Relaxed structures: Cs2Na2TeS

In Cs2Na2TeS, one S atom in 4 was replaced by As or Sb. All runs used one cell of 24 atoms, in which the atoms and the lattice relaxed.

As substituting for S in Cs2Na2TeS (P4mm), 1 in 4, spin-polarized, relaxed in PBE (GPAW):
{"group": "I4mm", "cell": {"a": 10.315, "c": 16.711}, "sites": [["As", "2a", 0, 0, 0.0981], ["Cs", "2a", 0, 0, 0.3214], ["Cs", "2a", 0, 0, 0.8229], ["Cs", "4b", 0, 0.5, 0.3169], ["Cs", "8c", 0.2445, 0.2445, 0.6675], ["Na", "8d", 0, 0.249, 0.5075], ["Na", "8d", 0, 0.2633, 0.0092], ["S", "2a", 0, 0, 0.594], ["S", "4b", 0, 0.5, 0.0965], ["Te", "8c", 0.2498, 0.2498, 0.9]]}

Sb substituting for S in Cs2Na2TeS (P4mm), 1 in 4, spin-polarized, relaxed in PBE (GPAW):
{"group": "I4mm", "cell": {"a": 10.409, "c": 16.762}, "sites": [["Cs", "2a", 0, 0, 0.3286], ["Cs", "2a", 0, 0, 0.8279], ["Cs", "4b", 0, 0.5, 0.3151], ["Cs", "8c", 0.2407, 0.2407, 0.6678], ["Na", "8d", 0, 0.2489, 0.5068], ["Na", "8d", 0, 0.2711, 0.0074], ["S", "2a", 0, 0, 0.5912], ["S", "4b", 0, 0.5, 0.0959], ["Sb", "2a", 0, 0, 0.1011], ["Te", "8c", 0.2498, 0.2498, 0.9002]]}
